Relaxed structures: GaAlSb2

Hydrostatic pressure was applied to GaAlSb2. The atoms and the lattice relaxed at each pressure.

GaAlSb2 (P-4m2), at 1 GPa, relaxed in PBE (VASP):
{"group": "P-4m2", "cell": {"a": 4.375, "c": 6.173}, "sites": [["Al", "1c", 0.5, 0.5, 0.5], ["Ga", "1a", 0, 0, 0], ["Sb", "2g", 0, 0.5, 0.7503]]}

GaAlSb2 (P-4m2), at 2 GPa, relaxed in PBE (VASP):
{"group": "P-4m2", "cell": {"a": 4.348, "c": 6.134}, "sites": [["Al", "1c", 0.5, 0.5, 0.5], ["Ga", "1a", 0, 0, 0], ["Sb", "2g", 0, 0.5, 0.7504]]}

GaAlSb2 (P-4m2), at 4 GPa, relaxed in PBE (VASP):
{"group": "P-4m2", "cell": {"a": 4.301, "c": 6.066}, "sites": [["Al", "1c", 0.5, 0.5, 0.5], ["Ga", "1a", 0, 0, 0], ["Sb", "2g", 0, 0.5, 0.7505]]}
